Relaxed structures: WS2

The amount of Al in WS2 was varied, by putting it in place of one W atom in cells of 24 and 12 atoms. In each cell the atoms and the lattice relaxed.

Al substituting for W in WS2 (P63/mmc), 12.5% Al, relaxed in r2SCAN+D3(BJ) (VASP):
{"group": "P-6m2", "cell": {"a": 6.402, "c": 12.259}, "sites": [["Al", "1a", 0, 0, 0], ["S", "2g", 0, 0, 0.3737], ["S", "2i", "2/3", "1/3", 0.1251], ["S", "6n", 0.0001, 0.5, 0.3736], ["S", "6n", 0.1662, 0.3323, 0.1248], ["W", "1f", "2/3", "1/3", 0.5], ["W", "3j", 0.0016, 0.5008, 0], ["W", "3k", 0.1666, 0.3333, 0.5]]}

Al substituting for W in WS2 (P63/mmc), 12.5% Al, relaxed in rev-vdW-DF2 (VASP):
{"group": "P-6m2", "cell": {"a": 6.406, "c": 12.246}, "sites": [["Al", "1a", 0, 0, 0], ["S", "2g", 0, 0, 0.3723], ["S", "2i", "2/3", "1/3", 0.127], ["S", "6n", 0.0001, 0.5001, 0.3722], ["S", "6n", 0.1664, 0.3328, 0.1263], ["W", "1f", "2/3", "1/3", 0.5], ["W", "3j", 0.0006, 0.5003, 0], ["W", "3k", 0.1666, 0.3333, 0.5]]}

Al substituting for W in WS2 (P63/mmc), 12.5% Al, relaxed in HSE06+D3(BJ) (VASP):
{"group": "P-6m2", "cell": {"a": 6.3, "c": 11.792}, "sites": [["Al", "1a", 0, 0, 0], ["S", "2g", 0, 0, 0.3689], ["S", "2i", "2/3", "1/3", 0.1299], ["S", "6n", 0.0002, 0.5001, 0.3688], ["S", "6n", 0.1664, 0.3328, 0.1295], ["W", "1f", "2/3", "1/3", 0.5], ["W", "3j", 0.0015, 0.5007, 0], ["W", "3k", "1/6", 0.3333, 0.5]]}

Al substituting for W in WS2 (P63/mmc), 25% Al, relaxed in r2SCAN+D3(BJ) (VASP):
12
Lattice="3.1912 0 0 -1.5956 2.7636 0 0 0 24.4986" pbc="T T T"
S 1.581 0.773 1.595
Al -0.015 1.694 3.068
S 1.581 2.615 4.541
S -0.015 1.694 7.619
W 1.581 0.773 9.168
S -0.015 1.694 10.719
S 1.581 0.773 13.773
W -0.015 1.694 15.326
S 1.581 0.773 16.878
S -0.015 1.694 19.934
W 1.581 0.773 21.485
S -0.015 1.694 23.036

Al substituting for W in WS2 (P63/mmc), 25% Al, relaxed in rev-vdW-DF2 (VASP):
12
Lattice="3.1946 0 0 -1.5973 2.7666 0 0 0 24.5176" pbc="T T T"
S 1.583 0.774 1.574
Al -0.015 1.696 3.069
S 1.583 2.618 4.563
S -0.015 1.696 7.618
W 1.583 0.774 9.183
S -0.015 1.696 10.75
S 1.583 0.774 13.768
W -0.015 1.696 15.336
S 1.583 0.774 16.905
S -0.015 1.696 19.93
W 1.583 0.774 21.496
S -0.015 1.696 23.063
